Relaxed structures: ScTaFe4

In ScTaFe4, one Ta atom in 4 was replaced by Zr, Nb or Hf. All runs used one cell of 24 atoms, in which the atoms and the lattice relaxed.

ScTaFe4 (F-43m), spin-polarized, relaxed in r2SCAN:
{"group": "F-43m", "cell": {"a": 6.94}, "sites": [["Fe", "16e", 0.125, 0.125, 0.625], ["Sc", "4a", 0, 0, 0], ["Ta", "4c", 0.25, 0.25, 0.25]]}

ScTaFe4 (F-43m), spin-polarized, relaxed in PBEsol:
{"group": "F-43m", "cell": {"a": 6.787}, "sites": [["Fe", "16e", 0.1248, 0.1248, 0.6248], ["Sc", "4a", 0, 0, 0], ["Ta", "4c", 0.25, 0.25, 0.25]]}

ScTaFe4 (F-43m), spin-polarized, relaxed in HSE06:
{"group": "F-43m", "cell": {"a": 7.063}, "sites": [["Fe", "16e", 0.1255, 0.1255, 0.6255], ["Sc", "4a", 0, 0, 0], ["Ta", "4c", 0.25, 0.25, 0.25]]}

ScTaFe4 (F-43m), spin-polarized, relaxed in HISS:
{"group": "F-43m", "cell": {"a": 7.083}, "sites": [["Fe", "16e", 0.1256, 0.1256, 0.6256], ["Sc", "4a", 0, 0, 0], ["Ta", "4c", 0.25, 0.25, 0.25]]}

Zr substituting for Ta in ScTaFe4 (F-43m), 1 in 4, spin-polarized, relaxed in r2SCAN:
{"group": "P-43m", "cell": {"a": 6.971}, "sites": [["Fe", "4e", 0.3756, 0.3756, 0.3756], ["Fe", "12i", 0.1269, 0.1269, 0.3785], ["Sc", "4e", 0.2509, 0.2509, 0.7491], ["Ta", "3c", 0, 0.5, 0.5], ["Zr", "1a", 0, 0, 0]]}

Zr substituting for Ta in ScTaFe4 (F-43m), 1 in 4, spin-polarized, relaxed in PBEsol:
{"group": "P-43m", "cell": {"a": 6.81}, "sites": [["Fe", "4e", 0.3754, 0.3754, 0.3754], ["Fe", "12i", 0.1273, 0.1273, 0.3787], ["Sc", "4e", 0.2504, 0.2504, 0.7496], ["Ta", "3c", 0, 0.5, 0.5], ["Zr", "1a", 0, 0, 0]]}

Zr substituting for Ta in ScTaFe4 (F-43m), 1 in 4, spin-polarized, relaxed in HSE06:
{"group": "P-43m", "cell": {"a": 7.093}, "sites": [["Fe", "4e", 0.3761, 0.3761, 0.3761], ["Fe", "12i", 0.1257, 0.1257, 0.3774], ["Sc", "4e", 0.251, 0.251, 0.749], ["Ta", "3c", 0, 0.5, 0.5], ["Zr", "1a", 0, 0, 0]]}

Zr substituting for Ta in ScTaFe4 (F-43m), 1 in 4, spin-polarized, relaxed in HISS:
{"group": "P-43m", "cell": {"a": 7.113}, "sites": [["Fe", "4e", 0.3761, 0.3761, 0.3761], ["Fe", "12i", 0.1254, 0.1254, 0.377], ["Sc", "4e", 0.251, 0.251, 0.749], ["Ta", "3c", 0, 0.5, 0.5], ["Zr", "1a", 0, 0, 0]]}

Nb substituting for Ta in ScTaFe4 (F-43m), 1 in 4, spin-polarized, relaxed in r2SCAN:
{"group": "P-43m", "cell": {"a": 6.945}, "sites": [["Fe", "4e", 0.3751, 0.3751, 0.3751], ["Fe", "12i", 0.1256, 0.1256, 0.3761], ["Nb", "1a", 0, 0, 0], ["Sc", "4e", 0.2498, 0.2498, 0.7502], ["Ta", "3c", 0, 0.5, 0.5]]}

Nb substituting for Ta in ScTaFe4 (F-43m), 1 in 4, spin-polarized, relaxed in PBEsol:
{"group": "P-43m", "cell": {"a": 6.786}, "sites": [["Fe", "4e", 0.3748, 0.3748, 0.3748], ["Fe", "12i", 0.1258, 0.1258, 0.3761], ["Nb", "1a", 0, 0, 0], ["Sc", "4e", 0.2491, 0.2491, 0.7509], ["Ta", "3c", 0, 0.5, 0.5]]}

Nb substituting for Ta in ScTaFe4 (F-43m), 1 in 4, spin-polarized, relaxed in HSE06:
{"group": "P-43m", "cell": {"a": 7.072}, "sites": [["Fe", "4e", 0.3756, 0.3756, 0.3756], ["Fe", "12i", 0.125, 0.125, 0.3766], ["Nb", "1a", 0, 0, 0], ["Sc", "4e", 0.25, 0.25, 0.75], ["Ta", "3c", 0, 0.5, 0.5]]}

Nb substituting for Ta in ScTaFe4 (F-43m), 1 in 4, spin-polarized, relaxed in HISS:
{"group": "P-43m", "cell": {"a": 7.095}, "sites": [["Fe", "4e", 0.3757, 0.3757, 0.3757], ["Fe", "12i", 0.125, 0.125, 0.3769], ["Nb", "1a", 0, 0, 0], ["Sc", "4e", 0.2504, 0.2504, 0.7496], ["Ta", "3c", 0, 0.5, 0.5]]}

Hf substituting for Ta in ScTaFe4 (F-43m), 1 in 4, spin-polarized, relaxed in r2SCAN:
{"group": "P-43m", "cell": {"a": 6.965}, "sites": [["Fe", "4e", 0.3755, 0.3755, 0.3755], ["Fe", "12i", 0.1261, 0.1261, 0.3771], ["Hf", "1a", 0, 0, 0], ["Sc", "4e", 0.2507, 0.2507, 0.7493], ["Ta", "3c", 0, 0.5, 0.5]]}

Hf substituting for Ta in ScTaFe4 (F-43m), 1 in 4, spin-polarized, relaxed in PBEsol:
{"group": "P-43m", "cell": {"a": 6.805}, "sites": [["Fe", "4e", 0.3753, 0.3753, 0.3753], ["Fe", "12i", 0.1267, 0.1267, 0.3774], ["Hf", "1a", 0, 0, 0], ["Sc", "4e", 0.2506, 0.2506, 0.7494], ["Ta", "3c", 0, 0.5, 0.5]]}

Hf substituting for Ta in ScTaFe4 (F-43m), 1 in 4, spin-polarized, relaxed in HSE06:
{"group": "P-43m", "cell": {"a": 7.084}, "sites": [["Fe", "4e", 0.376, 0.376, 0.376], ["Fe", "12i", 0.1253, 0.1253, 0.3764], ["Hf", "1a", 0, 0, 0], ["Sc", "4e", 0.2507, 0.2507, 0.7493], ["Ta", "3c", 0, 0.5, 0.5]]}

Hf substituting for Ta in ScTaFe4 (F-43m), 1 in 4, spin-polarized, relaxed in HISS:
{"group": "P-43m", "cell": {"a": 7.103}, "sites": [["Fe", "4e", 0.376, 0.376, 0.376], ["Fe", "12i", 0.125, 0.125, 0.376], ["Hf", "1a", 0, 0, 0], ["Sc", "4e", 0.2506, 0.2506, 0.7494], ["Ta", "3c", 0, 0.5, 0.5]]}
